Trigonal CrAlF6 from first principles

The starting structure is a calculated one from the Alexandria database (agm002269425).

How was it computed?
VASP relaxed the cell in PBEsol, with PBE PAW potentials (F, Al, Cr_pv), a 520 eV cutoff, Gaussian smearing of 0.02 eV. That geometry also served for G0W0@HSE06 (VASP) and local-orbital LDA+U (SIESTA; U = 3 eV on Cr 3d).

Computing times, on virtual CPUs of a shared AMD EPYC server
Method | k-points | One run
PBEsol (VASP) | 6×6×6 | not given
LDA+U (SIESTA) | 6×6×6 | 87 s on 4 CPUs
r2SCAN (GPAW) | 6×6×6 | not given
HSE06 (VASP) | 4×4×4 | not given
RS-DDH (VASP) | 4×4×4 | not given
G0W0@HSE06 (VASP) | 2×2×2 | not given
QSGW (VASP) | 2×2×2 | not given
PBEsol+DMFT (w2dynamics) | 8×8×8 | not given
One run is the wall time to compute the 8-atom cell from scratch, at fixed geometry with those k-points, plus any analysis of its bands, orbitals and charges, which differs between methods. One run of RS-DDH (VASP) leaves out the run for its permittivity. DMFT's k-points and times are for primitive cells, which can have fewer atoms, and one run covers its bands and all the iterations of its loop.

The G0W0@HSE06 gap is rough, as its basis and k-mesh aren't fully converged. Bulk CrAlF6 was computed with parallel spins. At its relaxed geometry under PBEsol, the lower of two antiparallel starts ends within 15 meV per magnetic atom, so the true order is left open.

Where are the atoms?
Trigonal, R-3 (No. 148, hexagonal axes), with a = 4.939 Å, c = 12.861 Å
F 18f (0.0567, 0.3243, 0.0812)
Al 3a (0, 0, 0)
Cr 3b (0, 0, 1/2)

What does the calculation predict?
Property | PBEsol | G0W0@HSE06 | LDA+U
Band gap (eV) | 1.98 | 8.78 | 2.94
Formation energy (eV/atom) | −3.084 | n/a | n/a
Spin moment per atom (μB) | 0.38 | n/a | 0.38
Volume per atom (Å³) | 11.32 | n/a | n/a

In PBEsol the valence edge is mainly Cr d; the conduction edge is mainly Cr d. QSGW tends to overestimate gaps. The self-consistent QSGW in the program VASP gives a band gap of 10.67 eV. The machine-learned potential MACE-MPA-0 disagrees on the volume per atom, giving 12.73 Å³. Dynamical mean-field theory (PBEsol+DMFT in w2dynamics; U = 5.7 eV and J = 0.7 eV on Cr d; a static U of 12 eV on F p) describes the paramagnet at 600 K. Such results depend on U and J, and a gap is typically 0.6 eV off. The paramagnet is an insulator, whose states are 88% Cr d just below the gap and 96% just above. It has a gap of about 4.0 eV and unscreened d moments of up to 2.9 μB.

What is known of its stability?
At 0 K, PBEsol finds no imaginary vibration at the zone centre.